Monoclinic Nb3Pt3SnGeSi2 from first principles

Nb3Pt3SnGeSi2 was derived from Mo3Co3Ge2Si2 (Pm; itself made from Co3Ge2 by substitution) by replacing 50% of the Ge by Sn in an ordered pattern, then replacing Mo by Nb, then replacing Co by Pt.

Our DFT code relaxed the cell in r2SCAN, with our DFT code's soft PAW datasets, plane waves to 500 eV, Gaussian smearing of 0.1 eV. A copy was also relaxed with PBEsol (our DFT code) and the machine-learned potential PET-OMat-S.

Computing times, on virtual CPUs of a shared Intel Xeon (Granite Rapids) server
Method | k-points | One run
r2SCAN (our DFT code) | 5×8×4 | 3.5 min on 2 CPUs
r2SCAN (VASP) | 5×8×4 | not given
PBEsol (our DFT code) | 5×8×4 | 3.7 min on 1 CPU
r2SCAN (our DFT code, second run) | 5×8×4 | 2.2 min on 2 CPUs
PET-OMat-S | n/a | under 1 s on 1 CPU
One run is the wall time to compute the 10-atom cell from scratch, at fixed geometry with those k-points, plus any analysis of its bands, orbitals and charges, which differs between methods.

An atom moved by 1.0 Å as the cell relaxed, so its bonds may not be those that it was built with. The cell's proportions changed by 23% as it relaxed. The density of states is a broadened average over interpolated bands, and can be 20% or more from the value at the Fermi level itself.

Property | r2SCAN | PBEsol | PET-OMat-S
Formation energy (eV/atom) | −0.448 | −0.455 | −0.401
Volume per atom (Å³) | 17.50 | 16.95 | 17.49
Bulk modulus (GPa) | n/a | n/a | 140
Density of states at E_F (states/eV per atom) | 0.39 | 0.45 | n/a

It has no band gap in r2SCAN.

At 0 K, PET-OMat-S finds no imaginary vibration in a supercell of 80 atoms.

The crystal is monoclinic (Pm). Its primitive cell in JSON:
{"lattice_angstrom": [[6.5921, 0.0, 0.4063], [0.0, -3.9213, 0.0], [-0.2884, 0.0, -6.7879]], "species": ["Si", "Si", "Pt", "Pt", "Pt", "Sn", "Ge", "Nb", "Nb", "Nb"], "fractional": [[0.3753, 0.5, 0.2015], [0.5553, 0.0, 0.6977], [0.8185, 0.0, 0.2497], [0.4349, 0.0, 0.0364], [0.6025, 0.5, 0.498], [0.0234, 0.0, 0.9206], [0.9647, 0.5, 0.4585], [0.239, 0.0, 0.4097], [0.2731, 0.5, 0.7476], [0.7132, 0.5, 0.9469]]}